Triclinic InGa2B3As2P4 from first principles

InGa2B3As2P4 was derived from GaAlP2 (R3m; itself made from AlP by substitution) by replacing 33.3% of the Ga by In in an ordered pattern, then replacing 33.3% of the P by As in an ordered pattern, then replacing Al by B.

Method
We optimised the atoms and lattice with plane-wave PBEsol. For comparison we relaxed it with the machine-learned potential PET-MAD-S 1.6.

Computing times, on virtual CPUs of a shared Intel Xeon (Granite Rapids) server
Method | k-points | One run
PBEsol | 5×6×6 | 3.2 min on 2 CPUs
PET-MAD-S 1.6 | n/a | under 1 s on 1 CPU
One run is the wall time to compute the 12-atom cell from scratch, at fixed geometry with those k-points, plus any analysis of its bands, orbitals and charges, which differs between methods.

The formation energy's elemental references include orthorhombic P.

Properties
Property | Method and value
Formation energy (eV/atom) | PBEsol gives 0.015, PET-MAD-S 1.6 gives −0.077
Volume per atom (Å³) | PBEsol gives 17.11, PET-MAD-S 1.6 gives 17.24
Bulk modulus (GPa) | PET-MAD-S 1.6 gives 96

It has no band gap in PBEsol.

Stability
At 0 K, PET-MAD-S 1.6 finds no imaginary vibration at the zone centre.

Structure
The crystal is triclinic (P1). Its primitive cell in fractional coordinates:
a, b, c = 6.404, 6.254, 6.248 Å; α, β, γ = 60.09°, 71.16°, 80.84°
B 0.0078 0.0188 0.993
B 0.9993 0.313 0.3504
B 0.0094 0.6658 0.655
As 0.3375 0.3113 0.2242
As 0.9177 0.6668 0.0292
P 0.3307 0.6659 0.5703
P 0.3301 0.0247 0.8691
P 0.9004 0.9955 0.3709
P 0.9003 0.3347 0.6984
In 0.5021 0.6793 0.1607
Ga 0.5069 0.9865 0.5099
Ga 0.5077 0.3376 0.819

In has 2 As at 2.48 to 2.52 and 2 P at 2.40 to 2.41 Å; Ga has 1 As at 2.33 to 2.34 and 3 P at 2.26 to 2.39 Å.